Relaxed structures: Ti2HfCN2

Films of Ti2HfCN2 with (110) faces were cut to different thicknesses. Each has the bulk's composition, and bare surfaces. Indices refer to the conventional cell of the ordered crystal (I4/mmm). The in-plane lattice was held at the bulk's, and all atoms relaxed.

The (110) surface of Ti2HfCN2 (I4/mmm), 4.4 Å film, relaxed in PBE (VASP):
12
Lattice="6.8844 0.0029 0 -1.4277 4.1947 0 0 0 15.2167" pbc="T T F"
C 0 0 6.46
N 4.064 1.383 6.516
Hf -0.714 2.097 6.512
N 1.393 2.814 6.516
Ti 2.074 0.706 6.652
Ti 3.382 3.492 6.652
Ti 4.096 1.394 8.565
Ti 1.361 2.803 8.565
Hf 0 0 8.704
N 2.107 0.717 8.7
N 3.35 3.481 8.7
C -0.714 2.097 8.757

The (110) surface of Ti2HfCN2 (I4/mmm), 6.6 Å film, relaxed in PBE (VASP):
18
Lattice="6.8844 0.0029 0 -1.4277 4.1947 0 0 0 17.4333" pbc="T T F"
C 0 0 6.409
N 4.055 1.38 6.539
Hf -0.714 2.097 6.51
N 1.401 2.817 6.539
Ti 2.094 0.713 6.708
Ti 3.362 3.485 6.708
Hf 0 0 8.717
N 2.106 0.717 8.717
Ti 4.134 1.407 8.717
C -0.714 2.097 8.717
Ti 1.322 2.79 8.717
N 3.35 3.481 8.717
Ti 2.094 0.713 10.725
Ti 3.362 3.485 10.725
N 4.055 1.38 10.895
Hf -0.714 2.097 10.923
N 1.401 2.817 10.895
C 0 0 11.025

The (110) surface of Ti2HfCN2 (I4/mmm), 8.9 Å film, relaxed in PBE (VASP):
24
Lattice="6.8844 0.0029 0 -1.4277 4.1947 0 0 0 19.65" pbc="T T F"
C 0 0 6.411
Hf -0.714 2.097 6.5
N 4.053 1.38 6.574
N 1.404 2.818 6.574
Ti 2.099 0.715 6.732
Ti 3.357 3.483 6.732
Hf 0 0 8.737
N 2.108 0.718 8.708
C -0.714 2.097 8.658
N 3.348 3.48 8.708
Ti 4.133 1.407 8.793
Ti 1.323 2.791 8.793
Ti 2.037 0.693 10.857
N 4.062 1.383 10.942
Hf -0.714 2.097 10.913
N 1.394 2.815 10.942
Ti 3.419 3.504 10.857
C 0 0 10.992
Ti 4.071 1.386 12.918
Ti 1.385 2.812 12.918
Hf 0 0 13.15
N 2.117 0.721 13.076
N 3.339 3.477 13.076
C -0.714 2.097 13.239
